Relaxed structures: Ag2O

Biaxial strain was applied to Ag2O in the (0001) plane. Positive strain is tensile. The atoms and the rest of the lattice relaxed, so that the only stress is the imposed one.

Ag2O (R-3m), relaxed in r2SCAN (VASP):
{"group": "R-3m", "cell": {"a": 3.146, "c": 29.956}, "sites": [["Ag", "6c", 0, 0, 0.1321], ["Ag", "6c", 0, 0, 0.2972], ["O", "6c", 0, 0, 0.419]]}

Ag2O (R-3m), relaxed in PBEsol (VASP):
{"group": "R-3m", "cell": {"a": 3.06, "c": 30.399}, "sites": [["Ag", "6c", 0, 0, 0.1323], ["Ag", "6c", 0, 0, 0.2976], ["O", "6c", 0, 0, 0.4188]]}

Ag2O (R-3m), relaxed in SOGGA11 (VASP):
{"group": "R-3m", "cell": {"a": 3.222, "c": 30.169}, "sites": [["Ag", "6c", 0, 0, 0.1315], ["Ag", "6c", 0, 0, 0.2963], ["O", "6c", 0, 0, 0.4193]]}

Ag2O (R-3m), relaxed in vdW-DF2 (SIESTA):
{"group": "R-3m", "cell": {"a": 3.378, "c": 30.47}, "sites": [["Ag", "6c", 0, 0, 0.1307], ["Ag", "6c", 0, 0, 0.2961], ["O", "6c", 0, 0, 0.4185]]}

Ag2O (R-3m), +1.2% biaxial strain in the (0001) plane, relaxed in r2SCAN (VASP):
{"group": "R-3m", "cell": {"a": 3.184, "c": 29.55}, "sites": [["Ag", "6c", 0, 0, 0.132], ["Ag", "6c", 0, 0, 0.2971], ["O", "6c", 0, 0, 0.4191]]}

Ag2O (R-3m), +1.2% biaxial strain in the (0001) plane, relaxed in PBEsol (VASP):
{"group": "R-3m", "cell": {"a": 3.097, "c": 30.002}, "sites": [["Ag", "6c", 0, 0, 0.1323], ["Ag", "6c", 0, 0, 0.2975], ["O", "6c", 0, 0, 0.419]]}

Ag2O (R-3m), +1.2% biaxial strain in the (0001) plane, relaxed in SOGGA11 (VASP):
{"group": "R-3m", "cell": {"a": 3.261, "c": 29.789}, "sites": [["Ag", "6c", 0, 0, 0.1315], ["Ag", "6c", 0, 0, 0.2961], ["O", "6c", 0, 0, 0.4195]]}

Ag2O (R-3m), +1.2% biaxial strain in the (0001) plane, relaxed in vdW-DF2 (SIESTA):
{"group": "R-3m", "cell": {"a": 3.419, "c": 30.019}, "sites": [["Ag", "6c", 0, 0, 0.1306], ["Ag", "6c", 0, 0, 0.2959], ["O", "6c", 0, 0, 0.4186]]}

Ag2O (R-3m), +2.4% biaxial strain in the (0001) plane, relaxed in r2SCAN (VASP):
{"group": "R-3m", "cell": {"a": 3.222, "c": 29.139}, "sites": [["Ag", "6c", 0, 0, 0.132], ["Ag", "6c", 0, 0, 0.297], ["O", "6c", 0, 0, 0.4193]]}

Ag2O (R-3m), +2.4% biaxial strain in the (0001) plane, relaxed in PBEsol (VASP):
{"group": "R-3m", "cell": {"a": 3.133, "c": 29.603}, "sites": [["Ag", "6c", 0, 0, 0.1323], ["Ag", "6c", 0, 0, 0.2974], ["O", "6c", 0, 0, 0.4192]]}

Ag2O (R-3m), +2.4% biaxial strain in the (0001) plane, relaxed in SOGGA11 (VASP):
{"group": "R-3m", "cell": {"a": 3.3, "c": 29.409}, "sites": [["Ag", "6c", 0, 0, 0.1314], ["Ag", "6c", 0, 0, 0.2959], ["O", "6c", 0, 0, 0.4196]]}

Ag2O (R-3m), +2.4% biaxial strain in the (0001) plane, relaxed in vdW-DF2 (SIESTA):
{"group": "R-3m", "cell": {"a": 3.46, "c": 29.583}, "sites": [["Ag", "6c", 0, 0, 0.1305], ["Ag", "6c", 0, 0, 0.2958], ["O", "6c", 0, 0, 0.4187]]}

Ag2O (R-3m), +3.6% biaxial strain in the (0001) plane, relaxed in r2SCAN (VASP):
{"group": "R-3m", "cell": {"a": 3.259, "c": 28.723}, "sites": [["Ag", "6c", 0, 0, 0.1319], ["Ag", "6c", 0, 0, 0.2968], ["O", "6c", 0, 0, 0.4194]]}

Ag2O (R-3m), +3.6% biaxial strain in the (0001) plane, relaxed in PBEsol (VASP):
{"group": "R-3m", "cell": {"a": 3.17, "c": 29.2}, "sites": [["Ag", "6c", 0, 0, 0.1322], ["Ag", "6c", 0, 0, 0.2973], ["O", "6c", 0, 0, 0.4195]]}

Ag2O (R-3m), +3.6% biaxial strain in the (0001) plane, relaxed in SOGGA11 (VASP):
{"group": "R-3m", "cell": {"a": 3.338, "c": 29.03}, "sites": [["Ag", "6c", 0, 0, 0.1312], ["Ag", "6c", 0, 0, 0.2957], ["O", "6c", 0, 0, 0.4197]]}

Ag2O (R-3m), +3.6% biaxial strain in the (0001) plane, relaxed in vdW-DF2 (SIESTA):
{"group": "R-3m", "cell": {"a": 3.5, "c": 29.142}, "sites": [["Ag", "6c", 0, 0, 0.1304], ["Ag", "6c", 0, 0, 0.2956], ["O", "6c", 0, 0, 0.4188]]}

Ag2O (R-3m), +3.6% biaxial strain in the (0001) plane, other dimensions held, relaxed in r2SCAN (VASP):
{"group": "R-3m", "cell": {"a": 3.259, "c": 29.956}, "sites": [["Ag", "6c", 0, 0, 0.1317], ["Ag", "6c", 0, 0, 0.2964], ["O", "6c", 0, 0, 0.4194]]}

Ag2O (R-3m), +3.6% biaxial strain in the (0001) plane, other dimensions held, relaxed in PBEsol (VASP):
{"group": "R-3m", "cell": {"a": 3.17, "c": 30.399}, "sites": [["Ag", "6c", 0, 0, 0.132], ["Ag", "6c", 0, 0, 0.2969], ["O", "6c", 0, 0, 0.4194]]}

Ag2O (R-3m), +3.6% biaxial strain in the (0001) plane, other dimensions held, relaxed in SOGGA11 (VASP):
{"group": "R-3m", "cell": {"a": 3.338, "c": 30.17}, "sites": [["Ag", "6c", 0, 0, 0.1309], ["Ag", "6c", 0, 0, 0.295], ["O", "6c", 0, 0, 0.4197]]}

Ag2O (R-3m), +3.6% biaxial strain in the (0001) plane, other dimensions held, relaxed in vdW-DF2 (SIESTA):
{"group": "R-3m", "cell": {"a": 3.5, "c": 30.471}, "sites": [["Ag", "6c", 0, 0, 0.1299], ["Ag", "6c", 0, 0, 0.295], ["O", "6c", 0, 0, 0.4186]]}
